Computed properties of Hf2ZrMoN4 (P-6m2)

Hf2ZrMoN4 was modelled from Hf2ZrMoN4 (P3m1; itself made from MoN by substitution) by rearranging the Zr and Mo atoms into a pattern of space group P-6m2.

How was it computed?
Structure relaxed by PBEsol in the program Quantum ESPRESSO. Relaxed separately: the machine-learned potential PET-OMAD-S.

Computing times, on virtual CPUs of a shared server
Method | k-points | One run
PBEsol (Quantum ESPRESSO) | 11×11×1 | 1.8 min on 6 CPUs
TPSS (VASP) | 11×11×1 | not given
PET-OMAD-S | n/a | under 1 s on 1 CPU
One run is the wall time to compute the 16-atom cell from scratch, at fixed geometry with those k-points, plus any analysis of its bands, orbitals and charges, which differs between methods.

A machine-learned potential finds that this structure, once disturbed, distorts and gains at least 8 meV per atom. The density of states is a broadened average over interpolated bands, and can be 20% or more from the value at the Fermi level itself.

Where are the atoms?
The crystal is hexagonal (P-6m2). Its primitive cell in POSCAR format:
Hf2ZrMoN4
1.0
1.52 0 2.6328
1.52 0 -2.6328
0 22.7587 0
N Zr Mo Hf
8 2 2 4
Direct
0.6667 0.3333 0.0627
0.6667 0.3333 0.5627
0.3333 0.6667 0.1879
0.3333 0.6667 0.6849
0.6667 0.3333 0.3078
0.6667 0.3333 0.8177
0.3333 0.6667 0.4405
0.3333 0.6667 0.9375
0 0 0.3734
0 0 0.752
0 0 0.876
0 0 0.2495
0 0 0.9992
0 0 0.5002
0 0 0.1262
0 0 0.6252

What does the calculation predict?
Formation energy (eV/atom): PBEsol gives −1.281, PET-OMAD-S gives −1.284
Volume per atom (Å³): PBEsol gives 11.38, PET-OMAD-S gives 11.37
Bulk modulus (GPa): PET-OMAD-S gives 255
Density of states within 0.4 eV of E_F (states/eV per atom): PBEsol gives 0.43

It has no band gap in PBEsol, and the states at the Fermi level are mainly Hf d and Mo d.

What is known of its stability?
At 0 K, PET-OMAD-S finds it unstable, with imaginary vibration in a supercell of 64 atoms (down to 229i cm⁻¹). In PBEsol another ordering, of space group P3m1, lies 3 meV/atom lower.